Relaxed structures: CoSi

Biaxial strain was applied to CoSi in the (111) plane. Positive strain is tensile. The atoms and the rest of the lattice relaxed, so that the only stress is the imposed one.

CoSi (P213), relaxed in r2SCAN (GPAW):
{"group": "P2_13", "cell": {"a": 4.396}, "sites": [["Co", "4a", 0.1459, 0.1459, 0.1459], ["Si", "4a", 0.1564, 0.3436, 0.6564]]}

CoSi (P213), +0.8% biaxial strain in the (111) plane, relaxed in PBEsol (VASP):
{"group": "R3", "cell": {"a": 6.253, "c": 7.553}, "sites": [["Co", "3a", 0, 0, 0.8544], ["Co", "9b", 0.0963, 0.694, 0.0482], ["Si", "3a", 0, 0, 0.1572], ["Si", "9b", 0.0423, 0.2715, 0.6145]]}

CoSi (P213), +0.8% biaxial strain in the (111) plane, relaxed in PBE (Quantum ESPRESSO):
{"group": "R3", "cell": {"a": 6.316, "c": 7.628}, "sites": [["Co", "3a", 0, 0, 0.8553], ["Co", "9b", 0.0958, 0.6929, 0.048], ["Si", "3a", 0, 0, 0.1573], ["Si", "9b", 0.0425, 0.2716, 0.6145]]}

CoSi (P213), +1.6% biaxial strain in the (111) plane, relaxed in PBEsol (VASP):
{"group": "R3", "cell": {"a": 6.302, "c": 7.512}, "sites": [["Co", "3a", 0, 0, 0.8546], ["Co", "9b", 0.0955, 0.6937, 0.0479], ["Si", "3a", 0, 0, 0.1578], ["Si", "9b", 0.0424, 0.2718, 0.6146]]}

CoSi (P213), +1.6% biaxial strain in the (111) plane, relaxed in PBE (Quantum ESPRESSO):
{"group": "R3", "cell": {"a": 6.366, "c": 7.587}, "sites": [["Co", "3a", 0, 0, 0.8555], ["Co", "9b", 0.095, 0.6924, 0.0476], ["Si", "3a", 0, 0, 0.1579], ["Si", "9b", 0.0426, 0.272, 0.6146]]}

CoSi (P213), +2.4% biaxial strain in the (111) plane, relaxed in PBEsol (VASP):
{"group": "R3", "cell": {"a": 6.352, "c": 7.473}, "sites": [["Co", "3a", 0, 0, 0.8547], ["Co", "9b", 0.0948, 0.6933, 0.0476], ["Si", "3a", 0, 0, 0.1584], ["Si", "9b", 0.0425, 0.2722, 0.6147]]}

CoSi (P213), +2.4% biaxial strain in the (111) plane, relaxed in PBE (Quantum ESPRESSO):
{"group": "R3", "cell": {"a": 6.416, "c": 7.55}, "sites": [["Co", "3a", 0, 0, 0.8557], ["Co", "9b", 0.0942, 0.6919, 0.0473], ["Si", "3a", 0, 0, 0.1586], ["Si", "9b", 0.0428, 0.2724, 0.6146]]}

CoSi (P213), +2.4% biaxial strain in the (111) plane, relaxed in r2SCAN (GPAW):
{"group": "R3", "cell": {"a": 6.367, "c": 7.489}, "sites": [["Co", "3a", 0, 0, 0.8546], ["Co", "9b", 0.0949, 0.6934, 0.0476], ["Si", "3a", 0, 0, 0.1581], ["Si", "9b", 0.0423, 0.2724, 0.6148]]}

CoSi (P213), +2.4% biaxial strain in the (111) plane, other dimensions held, relaxed in PBEsol (VASP):
{"group": "R3", "cell": {"a": 6.352, "c": 7.597}, "sites": [["Co", "3a", 0, 0, 0.8558], ["Co", "9b", 0.0949, 0.692, 0.0476], ["Si", "3a", 0, 0, 0.1581], ["Si", "9b", 0.043, 0.272, 0.6144]]}

CoSi (P213), +2.4% biaxial strain in the (111) plane, other dimensions held, relaxed in PBE (Quantum ESPRESSO):
{"group": "R3", "cell": {"a": 6.416, "c": 7.674}, "sites": [["Co", "3a", 0, 0, 0.857], ["Co", "9b", 0.0942, 0.6903, 0.0472], ["Si", "3a", 0, 0, 0.1583], ["Si", "9b", 0.0433, 0.2721, 0.6144]]}
